Crystal record: Ti4MoWCr6 (I4/mmm)

This crystal was built from Ti2WMn3 (P4/mmm) by replacing Mn by Cr, then replacing 50% of the W by Mo in an ordered pattern.

The geometry is from r2SCAN (our DFT code, 500 eV cutoff) under symmetry constraints. Values from the hybrid HSE06 (our DFT code), PBEsol (our DFT code) and the machine-learned potential MACE-MPA-0 follow a separate relaxation.

Computing times, on virtual CPUs of a shared AMD EPYC server
Method | k-points | One run
r2SCAN (our DFT code) | 7×7×7 | 86 s on 1 CPU
PBEsol (our DFT code) | 7×7×7 | 44 s on 1 CPU
SCAN (VASP) | 7×7×7 | not given
HSE06 (our DFT code) | 7×7×7 | 2.9 min on 12 CPUs
MACE-MPA-0 | n/a | under 1 s on 1 CPU
One run is the wall time to compute the 12-atom cell from scratch, at fixed geometry with those k-points, plus any analysis of its bands, orbitals and charges, which differs between methods.

r2SCAN: This metal's shear constants change too much with the k-mesh or smearing to give. The properties listed below are for a state with no moment on Cr. HSE06 tends to make a metal's bands too wide and its moments too large, so a GGA is often nearer to measurement. The density of states is a broadened average over interpolated bands, and can be 20% or more from the value at the Fermi level itself. A review of the runs doubts the formation energy, bulk modulus, density of states and volume per atom from r2SCAN (our DFT code), SCAN (VASP) and HSE06 (our DFT code), as a missing or small moment may come from starting with too little spin, or none.

Property | Method and value
Formation energy (eV/atom) | r2SCAN gives 0.193, HSE06 gives 0.628, PBEsol gives 0.031, MACE-MPA-0 gives 0.028
Volume per atom (Å³) | r2SCAN gives 13.67, HSE06 gives 13.47, PBEsol gives 13.36, MACE-MPA-0 gives 14.09
Bulk modulus (GPa) | r2SCAN gives 201, PBEsol gives 206, MACE-MPA-0 gives 187
Density of states within 0.4 eV of E_F (states/eV per atom) | r2SCAN gives 1.32, HSE06 gives 1.04, PBEsol gives 1.29

It has no band gap in r2SCAN, and the states at the Fermi level are mainly Cr d. It has none in HSE06 either.

At 0 K, PBEsol finds no imaginary vibration at the zone centre, though HSE06 finds it unstable, with imaginary vibration at the zone centre (down to 93i cm⁻¹). In r2SCAN it is unstable against its elements.

{"space_group": "I4/mmm (No. 139)", "abc_angstrom": [4.254, 4.254, 18.123], "angles": [90, 90, 90], "sites": [["Ti", "4e", 0, 0, 0.1673], ["Ti", "4e", 0, 0, 0.3334], ["Cr", "4d", 0, 0.5, 0.25], ["Cr", "8g", 0, 0.5, 0.0808], ["Mo", "2a", 0, 0, 0], ["W", "2b", 0, 0, 0.5]]}